Orthorhombic Pd4Ni4SnGe3 from first principles

Pd4Ni4SnGe3 was modelled from PdNiSn (P21/m) by replacing 75% of the Sn by Ge in an ordered pattern.

Method
r2SCAN: meta-GGA DFT, gave the structure
HSE06: hybrid DFT, relaxed for itself
PBEsol: plane-wave DFT, relaxed for itself

Computing times, on virtual CPUs of a shared AMD EPYC server
Method | k-points | One run
r2SCAN | 7×7×5 | 3.4 min on 1 CPU
PBEsol | 7×7×5 | 2.4 min on 1 CPU
r2SCAN (second run) | 7×7×5 | 2.5 min on 1 CPU
HSE06 | 7×7×5 | 1.7 min on 12 CPUs
One run is the wall time to compute the 12-atom cell from scratch, at fixed geometry with those k-points, plus any analysis of its bands, orbitals and charges, which differs between methods.

The relaxed crystal lies within 0.1 Å of the higher symmetry I4mm. In a test of crystals so near a higher symmetry, about one in twenty had stopped over 1 meV per atom short of its minimum. The properties listed below are for a state with no moment on Ni. HSE06 tends to make a metal's bands too wide and its moments too large, so a GGA is often nearer to measurement. The density of states is a broadened average over interpolated bands, and can be 20% or more from the value at the Fermi level itself.

Structure
{"space_group": "Fmm2 (No. 42)", "abc_angstrom": [7.31, 7.33, 12.656], "angles": [90, 90, 90], "sites": [["Ni", "8c", 0, 0.2451, 0.2545], ["Ni", "8d", 0.2451, 0, 0.2548], ["Pd", "4a", 0, 0, 0.4197], ["Pd", "4a", 0, 0, 0.9314], ["Pd", "8b", 0.25, 0.25, 0.0664], ["Ge", "4a", 0, 0, 0.1299], ["Sn", "4a", 0, 0, 0.6236], ["Ge", "8b", 0.25, 0.25, 0.372]]}

Stability
At 0 K, PBEsol finds no imaginary vibration at the zone centre. Its r2SCAN energy of mixing from PdNiSn and PdNiGe in the P21/m structure is +23 meV/atom.

Properties
Property | r2SCAN | HSE06 | PBEsol
Formation energy (eV/atom) | −0.383 | −0.524 | −0.447
Volume per atom (Å³) | 14.13 | 14.01 | 13.89
Bulk modulus (GPa) | n/a | n/a | 176
Density of states within 0.4 eV of E_F (states/eV per atom) | 0.25 | 0.17 | 0.26
Shear modulus (GPa) | n/a | n/a | 42
Debye temperature from elasticity (K) | n/a | n/a | 289

It has no band gap in r2SCAN, and the states at the Fermi level are mainly Ni d and Ge p. It has none in HSE06 either.